Crystal record: Gd4Ir3Ge8 (Pmm2)

The starting structure is that of Nd4Co3Ge8 (Pmm2), with Nd replaced by Gd, and Co replaced by Ir.

Method
VASP relaxed the atoms and the lattice in PBE+U, with PBE PAW potentials (Ge_d, Gd, Ir), a 520 eV cutoff, Gaussian smearing of 0.1 eV, U = 6 eV on Gd f and 6×6×2 k-points along the computed cell's own vectors. The spins are collinear and spin–orbit coupling is left out, so no moment has an orbital part. An atom's moment is the part within a sphere round it, so the atoms' moments needn't add up to the cell's. In a test, a search of spin orders like the one below ended with antiparallel spins for three in four known antiferromagnets, and with parallel ones for seven in eight ferromagnets.

Computing times, on virtual CPUs of a shared Intel Xeon server
Method | k-points | Work | Runs | Total CPU time
PBE+U (VASP) | 6×6×2 | 1 cell of 15 atoms, relaxed | 7 | 28 h
A total includes any relaxation, mostly from another method's geometry, and further runs for band edges, spin states, other properties or references, whose cells and meshes can differ.

The PBE+U formation energy is against the pure elements, each relaxed by the same method, and has no fitted corrections. In a test on known compounds, such values lay typically 0.05 eV per atom from measured enthalpies, and over 0.18 in one case of ten. It doesn't show whether the crystal is stable against other compounds.

Structure
The crystal is orthorhombic (Pmm2). Its 15-atom cell in extended XYZ format, in Å:
15
Lattice="4.2942 0 0 0 4.2771 0 0 0 16.7588" pbc="T T T"
Ge 0 2.139 4.444
Ge 0 0 12.519
Ge 2.147 0 4.446
Ge 2.147 2.139 12.529
Ge 0 0 7.248
Ge 0 2.139 16.21
Ge 2.147 2.139 0.795
Ge 2.147 0 8.845
Gd 0 0 1.902
Gd 0 2.139 10.058
Gd 2.147 2.139 6.555
Gd 2.147 0 14.973
Ir 0 2.139 13.806
Ir 2.147 2.139 3.198
Ir 2.147 0 11.255

Spin moments in μB, in the same order of atoms:
PBE+U: 0.02 0.00 0.02 0.00 0.01 0.01 0.00 −0.01 6.93 6.92 −6.91 −6.92 0.01 0.01 −0.01

Results
Property | Method and value
Net spin moment of the 15-atom cell | PBE+U gives 0.13 μB
Formation energy | PBE+U gives −0.680 eV/atom
Volume | PBE+U gives 20.52 Å³ per atom

In PBE+U the state given has antiparallel spins that don't cancel, and no gap or one of under 0.1 eV. Its spins started with sizes of 7 μB on Gd. The crystal was first relaxed from a start with parallel spins, and two other patterns of signs were then tried at that geometry. The lower lay 6 meV per atom of Gd below the first state, so it was relaxed in its turn and is the one given. The first had parallel spins, with a net moment of 28.49 μB for this cell. So small a difference leaves the true order open. The relaxation kept the symmetry of the atoms and their starting spins. Any distortions of under 0.02 Å were then averaged out.